Relaxed structures: MgCdZn2O4

Films of MgCdZn2O4 with (010) faces were cut to different thicknesses. Each has the bulk's composition, and bare surfaces. Indices refer to the conventional cell of the ordered crystal (Cm). The in-plane lattice was held at the bulk's, and all atoms relaxed.

The (010) surface of MgCdZn2O4 (Cm), 5.0 Å film, relaxed in PBEsol (VASP):
24
Lattice="10.7729 -0.0016 0 -0.0137 5.7682 0 0 0 16.3188" pbc="T T F"
O 0.756 0.946 6.366
O 6.142 1.1 6.497
O 3.254 4.653 6.537
Cd 5.321 4.935 6.531
O 8.763 4.891 6.592
Mg 8.01 0.884 6.667
Zn 10.614 5.097 6.742
Zn 2.562 0.601 6.764
O 3.362 1.791 8.159
Zn 5.422 1.881 8.159
Cd 0.065 2.02 8.159
O 8.661 1.958 8.159
Mg 2.72 3.689 8.159
O 6.144 3.716 8.159
Zn 8.111 3.862 8.159
O 0.745 4.067 8.159
Zn 2.562 0.601 9.554
Zn 10.614 5.097 9.577
Mg 8.01 0.884 9.652
O 8.763 4.891 9.727
O 6.142 1.1 9.822
O 3.254 4.653 9.781
Cd 5.321 4.935 9.788
O 0.756 0.946 9.953

The (010) surface of MgCdZn2O4 (Cm), 6.6 Å film, relaxed in PBEsol (VASP):
32
Lattice="10.7729 -0.0016 0 -0.0137 5.7682 0 0 0 17.9782" pbc="T T F"
O 0.714 0.901 6.363
O 6.172 1.103 6.418
O 3.218 4.747 6.497
Cd 5.288 4.967 6.474
Mg 8.012 0.821 6.744
O 8.788 4.849 6.692
Zn 2.538 0.697 6.797
Zn 10.64 5.055 6.887
Zn 5.397 1.929 7.991
O 3.367 1.89 8.103
Cd 0.027 1.969 8.122
Mg 2.696 3.781 8.088
O 6.135 3.751 8.076
O 8.629 1.886 8.235
Zn 8.11 3.784 8.159
O 0.727 4.004 8.262
O 6.12 1.12 9.716
O 3.236 4.77 9.743
Zn 2.731 0.901 9.819
O 0.756 0.868 9.902
Mg 8.089 0.896 9.89
O 8.747 4.773 9.875
Cd 5.407 4.853 9.857
Zn 0.003 4.814 9.988
Zn 5.261 2.171 11.091
Zn 7.917 3.58 11.181
Mg 2.618 3.706 11.234
O 3.408 1.966 11.286
O 8.611 1.862 11.481
Cd 10.681 2.082 11.504
O 6.094 3.785 11.615
O 0.779 3.987 11.56

The (010) surface of MgCdZn2O4 (Cm), 8.3 Å film, relaxed in PBEsol (VASP):
40
Lattice="10.7729 -0.0016 0 -0.0137 5.7682 0 0 0 19.6376" pbc="T T F"
O 0.755 0.916 6.31
O 6.128 1.083 6.474
Cd 5.282 4.93 6.479
O 3.214 4.72 6.561
O 8.782 4.889 6.644
Mg 7.985 0.852 6.714
Zn 2.55 0.678 6.834
Zn 10.638 5.082 6.794
Zn 5.399 1.889 8.093
Cd 0.019 1.978 8.056
O 6.148 3.71 8.058
O 3.362 1.865 8.173
O 8.622 1.94 8.182
Mg 2.683 3.757 8.154
Zn 8.117 3.849 8.154
O 0.709 4.018 8.183
O 0.783 0.895 9.819
Zn 2.769 0.85 9.819
Mg 8.046 1.001 9.819
O 6.056 1.094 9.819
O 3.228 4.698 9.819
Cd 5.416 4.768 9.819
O 8.718 4.859 9.819
Zn 10.733 4.86 9.819
O 3.362 1.865 11.465
Zn 5.399 1.889 11.545
O 8.622 1.94 11.456
Mg 2.683 3.757 11.484
Zn 8.117 3.849 11.483
O 0.709 4.018 11.455
Cd 0.019 1.978 11.582
O 6.148 3.71 11.579
Zn 2.55 0.678 12.803
Zn 10.638 5.082 12.843
Mg 7.985 0.852 12.924
O 8.782 4.889 12.994
O 3.214 4.72 13.077
O 6.128 1.083 13.163
Cd 5.282 4.93 13.158
O 0.755 0.916 13.328
